Relaxed structures from a DFT study of As on Si's site in Si3N4 (P63/m)

They can include metastable forms, forms that only their symmetry keeps from distorting, and reference structures, such as a clean host or a free molecule. Many lattices were held, and may come from another functional.

A supercell with the defect (1 As, 48 N and 35 Si atoms, charge +1), relaxed in r2SCAN:
84
Lattice="3.8027 -6.5864 5.8111 -7.6053 0 5.8111 -3.8027 -6.5864 -5.8111" pbc="T T T"
N -2.781 -8.77 -2.176
N -6.198 -6.385 -2.174
N -2.426 -4.612 -2.176
N -1.039 -11.02 -0.767
Si -3.598 -9.264 -0.73
N -5.174 -8.554 -0.723
N -9.015 -6.794 -0.728
N -1.421 -6.786 -0.728
Si -6.219 -5.437 -0.72
Si -1.589 -5.058 -0.717
N -4.821 -4.413 -0.717
N -1.375 -1.97 -0.729
As -0.223 -10.492 0.726
N -7.605 -8.781 0.731
N -2.769 -8.788 0.727
N 0.006 -8.73 0.726
Si -6.014 -8.106 0.727
Si -8.986 -7.744 0.726
Si -1.42 -7.708 0.728
N -6.195 -6.383 0.729
N -2.428 -4.612 0.73
Si -4.012 -3.911 0.737
N -3.801 -2.196 0.723
Si -2.208 -1.531 0.727
Si -2.468 -12.047 2.185
Si -5.404 -11.66 2.168
N -3.813 -10.979 2.177
N -1.037 -11.02 2.22
Si -3.598 -9.263 2.183
N -5.177 -8.556 2.18
N -9.017 -6.794 2.182
N -1.419 -6.786 2.183
Si -6.215 -5.435 2.18
Si 1.375 -5.425 2.177
Si -9.172 -5.077 2.209
Si -1.594 -5.057 2.184
N -7.599 -4.392 2.178
N -4.822 -4.41 2.182
N -0.002 -4.389 2.181
Si -7.385 -2.675 2.18
Si 0.211 -2.673 2.178
N -1.372 -1.969 2.181
N -6.233 -11.205 3.628
Si -7.804 -10.489 3.592
N -7.604 -8.781 3.648
N -2.78 -8.77 3.63
N 0 -8.782 3.616
Si -6.009 -8.1 3.631
Si 1.597 -8.108 3.63
Si -8.992 -7.743 3.635
Si -1.386 -7.74 3.632
N -6.198 -6.381 3.633
N 1.405 -6.384 3.625
N -2.432 -4.614 3.633
Si -4.015 -3.91 3.632
N -6.586 -2.174 3.632
N -3.801 -2.195 3.633
Si -2.209 -1.527 3.634
Si -5.182 -1.16 3.629
Si -0.197 -10.49 3.672
Si -5.371 -11.665 5.055
N -3.797 -10.979 5.083
Si -3.585 -9.262 5.085
N -5.173 -8.561 5.084
N -1.404 -6.793 5.083
Si 1.333 -5.46 5.08
Si -6.225 -5.424 5.079
Si -1.605 -5.07 5.083
N -7.606 -4.388 5.084
N -4.825 -4.408 5.081
N -0.011 -4.393 5.087
Si -7.392 -2.671 5.085
N -6.197 -11.208 6.537
N -2.782 -8.763 6.537
Si -5.968 -8.077 6.536
Si -1.38 -7.744 6.536
N -6.197 -6.374 6.535
N 1.413 -6.384 6.537
N -2.437 -4.62 6.534
Si -4.017 -3.909 6.527
N -6.587 -2.172 6.538
N -5.173 -8.561 7.988
N -1.403 -6.793 7.988
N -4.825 -4.411 7.981

A supercell with the defect (1 As, 120 N and 89 Si atoms, charge +1), relaxed in r2SCAN:
210
Lattice="0 -13.1728 0 -11.408 -6.5864 0 0 0 -14.5277" pbc="T T T"
N -9.999 -17.793 -13.801
N -11.402 -15.314 -13.802
N -6.587 -15.346 -13.801
Si -9.77 -14.659 -13.801
Si -5.182 -14.328 -13.801
N -9.998 -12.957 -13.801
N -2.39 -12.969 -13.801
N -6.239 -11.205 -13.801
Si -7.82 -10.495 -13.801
As -0.222 -10.49 -13.801
N -10.39 -8.757 -13.801
N -7.605 -8.779 -13.802
N -2.769 -8.788 -13.801
Si -6.014 -8.103 -13.801
Si -8.986 -7.743 -13.801
Si -1.422 -7.705 -13.801
N -6.194 -6.379 -13.801
N -2.426 -4.612 -13.801
Si -4.012 -3.91 -13.801
N -3.802 -2.194 -13.802
Si -2.208 -1.531 -13.801
N -3.814 -10.978 -12.352
N -5.175 -8.551 -12.35
Si -9.171 -18.25 -12.317
Si -7.386 -15.846 -12.346
N -8.978 -15.146 -12.349
N -5.207 -13.378 -12.349
Si -10.027 -12.008 -12.343
Si -2.471 -12.047 -12.341
Si -5.41 -11.657 -12.347
N -8.625 -10.993 -12.348
N -1.037 -11.02 -12.308
Si -11.195 -9.258 -12.347
Si -3.6 -9.262 -12.343
N -9.017 -6.793 -12.347
N -1.422 -6.785 -12.346
Si -6.212 -5.434 -12.348
Si -1.593 -5.055 -12.345
N -7.598 -4.391 -12.35
N -4.818 -4.409 -12.349
N -0.001 -4.387 -12.349
N -1.373 -1.968 -12.348
N -10.031 -17.789 -10.891
N -6.587 -15.346 -10.895
Si -9.812 -14.685 -10.893
Si -5.183 -14.328 -10.893
N -10 -12.965 -10.897
N -2.396 -12.971 -10.891
N -6.234 -11.205 -10.895
Si -7.817 -10.497 -10.893
Si -0.196 -10.49 -10.854
N -10.389 -8.761 -10.895
N -7.604 -8.781 -10.898
N -2.781 -8.771 -10.897
N 0 -8.781 -10.914
Si -6.013 -8.104 -10.894
Si -8.986 -7.746 -10.89
Si -1.388 -7.739 -10.893
N -6.195 -6.38 -10.896
N -2.427 -4.613 -10.893
Si -4.013 -3.912 -10.893
N -3.803 -2.196 -10.897
Si -2.21 -1.528 -10.892
Si -9.191 -18.244 -9.431
Si -7.395 -15.847 -9.441
N -8.983 -15.145 -9.445
N -5.211 -13.379 -9.443
Si -10.026 -12.016 -9.44
Si -2.429 -12.021 -9.436
Si -5.398 -11.656 -9.441
N -8.625 -10.997 -9.443
N -3.804 -10.979 -9.447
N -1.021 -11.002 -9.435
Si -11.197 -9.262 -9.441
Si -3.595 -9.262 -9.44
N -5.176 -8.555 -9.444
N -9.015 -6.793 -9.442
N -1.41 -6.794 -9.444
Si -6.221 -5.431 -9.441
Si -1.592 -5.067 -9.44
N -7.605 -4.391 -9.446
N -4.821 -4.411 -9.443
N 0 -4.392 -9.445
N -1.373 -1.97 -9.442
N -10.034 -17.791 -7.988
N -6.589 -15.347 -7.99
Si -9.816 -14.691 -7.989
Si -5.184 -14.329 -7.989
N -9.999 -12.968 -7.991
N -2.394 -12.97 -7.989
N -6.231 -11.204 -7.99
Si -7.815 -10.499 -7.989
Si -0.209 -10.499 -7.981
N -10.389 -8.763 -7.99
N -7.605 -8.783 -7.991
N -2.784 -8.765 -7.991
N -0.001 -8.784 -7.995
Si -6.014 -8.105 -7.989
Si -8.987 -7.745 -7.988
Si -1.383 -7.743 -7.989
N -6.196 -6.381 -7.991
N -2.428 -4.619 -7.99
Si -4.012 -3.913 -7.989
N -3.803 -2.197 -7.991
Si -2.212 -1.523 -7.988
Si -9.194 -18.243 -6.537
Si -7.396 -15.848 -6.538
N -8.982 -15.145 -6.538
N -5.212 -13.38 -6.537
Si -10.026 -12.018 -6.538
Si -2.425 -12.02 -6.538
Si -5.396 -11.656 -6.537
N -8.624 -10.998 -6.537
N -3.804 -10.979 -6.538
N -1.021 -11 -6.537
Si -11.198 -9.263 -6.538
Si -3.594 -9.262 -6.538
N -5.177 -8.556 -6.538
N -9.015 -6.794 -6.537
N -1.409 -6.794 -6.538
Si -6.223 -5.432 -6.538
Si -1.591 -5.069 -6.537
N -7.605 -4.392 -6.538
N -4.821 -4.412 -6.537
N 0 -4.393 -6.538
N -1.374 -1.972 -6.538
N -10.034 -17.791 -5.087
N -6.589 -15.347 -5.085
Si -9.816 -14.691 -5.086
Si -5.184 -14.329 -5.086
N -9.999 -12.968 -5.084
N -2.394 -12.97 -5.086
N -6.231 -11.204 -5.085
Si -7.815 -10.499 -5.086
Si -0.209 -10.499 -5.094
N -10.389 -8.763 -5.085
N -7.605 -8.783 -5.083
N -2.784 -8.765 -5.084
N -0.001 -8.784 -5.08
Si -6.014 -8.105 -5.086
Si -8.987 -7.745 -5.087
Si -1.383 -7.743 -5.086
N -6.196 -6.381 -5.084
N -2.428 -4.619 -5.085
Si -4.012 -3.913 -5.086
N -3.803 -2.197 -5.084
Si -2.212 -1.523 -5.087
Si -9.191 -18.244 -3.644
Si -7.395 -15.847 -3.634
N -8.983 -15.145 -3.63
N -5.211 -13.379 -3.632
Si -10.026 -12.016 -3.635
Si -2.428 -12.021 -3.639
Si -5.398 -11.656 -3.634
N -8.625 -10.997 -3.632
N -3.804 -10.979 -3.628
N -1.021 -11.002 -3.64
Si -11.197 -9.262 -3.635
Si -3.595 -9.262 -3.635
N -5.176 -8.555 -3.631
N -9.015 -6.793 -3.633
N -1.41 -6.794 -3.631
Si -6.221 -5.432 -3.634
Si -1.592 -5.067 -3.635
N -7.605 -4.391 -3.629
N -4.821 -4.411 -3.632
N 0 -4.392 -3.63
N -1.373 -1.97 -3.633
N -10.031 -17.789 -2.184
N -6.587 -15.346 -2.18
Si -9.812 -14.685 -2.182
Si -5.183 -14.328 -2.182
N -10 -12.965 -2.178
N -2.396 -12.971 -2.184
N -6.234 -11.205 -2.18
Si -7.817 -10.497 -2.182
Si -0.196 -10.49 -2.221
N -10.389 -8.761 -2.18
N -7.604 -8.781 -2.177
N -2.781 -8.771 -2.178
N 0 -8.781 -2.162
Si -6.013 -8.104 -2.182
Si -8.986 -7.746 -2.185
Si -1.388 -7.739 -2.182
N -6.195 -6.38 -2.179
N -2.427 -4.613 -2.182
Si -4.013 -3.912 -2.182
N -3.803 -2.196 -2.178
Si -2.21 -1.528 -2.184
Si -9.171 -18.25 -0.758
N -1.037 -11.02 -0.767
Si -7.386 -15.846 -0.729
N -8.978 -15.146 -0.726
N -5.207 -13.378 -0.726
Si -10.027 -12.008 -0.732
Si -2.471 -12.047 -0.734
Si -5.41 -11.657 -0.727
N -8.625 -10.993 -0.727
N -3.814 -10.978 -0.723
Si -11.195 -9.258 -0.728
Si -3.6 -9.262 -0.732
N -5.175 -8.551 -0.725
N -9.018 -6.793 -0.728
N -1.422 -6.785 -0.729
Si -6.212 -5.434 -0.727
Si -1.593 -5.055 -0.73
N -7.598 -4.391 -0.725
N -4.818 -4.409 -0.726
N -0.001 -4.387 -0.725
N -1.373 -1.968 -0.727

A supercell with the defect (1 As, 48 N and 35 Si atoms, charge +1), relaxed in HSE06:
84
Lattice="3.7991 -6.5802 5.8041 -7.5982 0 5.8041 -3.7991 -6.5802 -5.8041" pbc="T T T"
N -2.777 -8.761 -2.174
N -6.192 -6.38 -2.171
N -2.426 -4.608 -2.174
N -1.038 -11.008 -0.763
Si -3.593 -9.255 -0.729
N -5.169 -8.547 -0.722
N -9.007 -6.786 -0.727
N -1.419 -6.779 -0.727
Si -6.216 -5.434 -0.719
Si -1.588 -5.052 -0.717
N -4.818 -4.409 -0.716
N -1.372 -1.97 -0.728
As -0.224 -10.482 0.725
N -7.598 -8.774 0.73
N -2.765 -8.779 0.726
N 0.006 -8.726 0.725
Si -6.009 -8.101 0.726
Si -8.977 -7.736 0.725
Si -1.416 -7.7 0.727
N -6.19 -6.379 0.728
N -2.427 -4.607 0.729
Si -4.011 -3.907 0.736
N -3.798 -2.194 0.721
Si -2.205 -1.532 0.726
Si -2.467 -12.037 2.183
Si -5.399 -11.647 2.165
N -3.809 -10.969 2.175
N -1.037 -11.008 2.213
Si -3.593 -9.254 2.18
N -5.171 -8.549 2.177
N -9.009 -6.787 2.179
N -1.417 -6.778 2.179
Si -6.212 -5.431 2.177
Si 1.372 -5.422 2.174
Si -9.164 -5.071 2.205
Si -1.594 -5.051 2.181
N -7.592 -4.388 2.175
N -4.819 -4.406 2.179
N -0.002 -4.385 2.178
Si -7.377 -2.673 2.177
Si 0.213 -2.671 2.175
N -1.37 -1.968 2.178
N -6.229 -11.194 3.624
Si -7.799 -10.479 3.588
N -7.597 -8.774 3.643
N -2.776 -8.761 3.626
N 0 -8.774 3.611
Si -6.004 -8.095 3.627
Si 1.596 -8.103 3.626
Si -8.983 -7.735 3.63
Si -1.383 -7.731 3.628
N -6.193 -6.377 3.628
N 1.404 -6.379 3.621
N -2.431 -4.609 3.629
Si -4.014 -3.906 3.628
N -6.578 -2.172 3.627
N -3.798 -2.194 3.628
Si -2.207 -1.527 3.63
Si -5.176 -1.157 3.625
Si -0.2 -10.48 3.666
Si -5.367 -11.653 5.049
N -3.794 -10.969 5.077
Si -3.58 -9.254 5.078
N -5.168 -8.554 5.077
N -1.401 -6.785 5.077
Si 1.331 -5.456 5.073
Si -6.221 -5.421 5.072
Si -1.604 -5.063 5.076
N -7.599 -4.384 5.078
N -4.822 -4.404 5.075
N -0.011 -4.389 5.081
Si -7.384 -2.67 5.078
N -6.197 -11.198 6.529
N -2.779 -8.754 6.529
Si -5.963 -8.072 6.528
Si -1.377 -7.735 6.528
N -6.192 -6.37 6.527
N 1.412 -6.38 6.529
N -2.436 -4.615 6.526
Si -4.016 -3.905 6.519
N -6.58 -2.17 6.53
N -5.168 -8.554 7.978
N -1.401 -6.785 7.979
N -4.822 -4.407 7.972

A supercell with the defect (1 As, 48 N and 35 Si atoms, charge +1), relaxed in PBEsol:
84
Lattice="3.8129 -6.6042 5.8211 -7.6259 0 5.8211 -3.8129 -6.6042 -5.8211" pbc="T T T"
N -2.776 -8.792 -2.18
N -6.219 -6.415 -2.177
N -2.44 -4.615 -2.18
N -1.055 -11.055 -0.772
Si -3.595 -9.291 -0.731
N -5.18 -8.586 -0.723
N -9.036 -6.801 -0.729
N -1.422 -6.793 -0.73
Si -6.245 -5.463 -0.721
Si -1.598 -5.059 -0.719
N -4.846 -4.428 -0.717
N -1.371 -1.985 -0.73
As -0.239 -10.517 0.727
N -7.626 -8.805 0.733
N -2.762 -8.813 0.729
N 0.008 -8.749 0.727
Si -6.027 -8.141 0.729
Si -9.002 -7.755 0.728
Si -1.415 -7.718 0.729
N -6.217 -6.412 0.731
N -2.442 -4.615 0.731
Si -4.036 -3.919 0.739
N -3.812 -2.202 0.723
Si -2.209 -1.548 0.728
Si -2.486 -12.092 2.189
Si -5.424 -11.679 2.172
N -1.054 -11.056 2.227
N -3.824 -11.008 2.181
Si -3.595 -9.29 2.187
N -5.183 -8.588 2.183
N -9.039 -6.802 2.186
N -1.42 -6.792 2.187
Si -6.241 -5.46 2.183
Si 1.37 -5.451 2.18
Si -9.201 -5.078 2.212
Si -1.604 -5.058 2.188
N -7.619 -4.404 2.181
N -4.847 -4.424 2.186
N -0.002 -4.401 2.185
Si -7.392 -2.685 2.184
Si 0.225 -2.682 2.182
N -1.368 -1.984 2.185
N -6.258 -11.226 3.634
Si -7.839 -10.516 3.598
N -2.775 -8.791 3.636
N 0 -8.806 3.621
Si -6.021 -8.135 3.638
Si 1.606 -8.144 3.636
Si -9.009 -7.754 3.641
Si -1.381 -7.751 3.638
N -6.22 -6.41 3.639
N 1.404 -6.414 3.631
N -2.446 -4.616 3.639
Si -4.039 -3.918 3.638
N -6.592 -2.177 3.638
N -3.811 -2.201 3.639
Si -2.211 -1.544 3.641
Si -5.188 -1.152 3.636
Si -0.211 -10.516 3.678
N -7.625 -8.805 3.656
Si -5.39 -11.684 5.063
N -3.807 -11.008 5.091
Si -3.581 -9.289 5.093
N -5.18 -8.594 5.092
N -1.402 -6.8 5.092
Si 1.325 -5.486 5.088
Si -6.25 -5.449 5.087
Si -1.614 -5.071 5.091
N -7.626 -4.4 5.093
N -4.85 -4.422 5.089
N -0.012 -4.405 5.096
Si -7.399 -2.681 5.093
N -6.219 -11.227 6.548
N -2.778 -8.783 6.548
Si -5.979 -8.111 6.547
Si -1.375 -7.754 6.547
N -6.218 -6.402 6.545
N 1.413 -6.414 6.549
N -2.452 -4.624 6.545
Si -4.042 -3.918 6.538
N -6.593 -2.176 6.549
N -5.179 -8.593 8.002
N -1.401 -6.8 8.002
N -4.851 -4.426 7.994
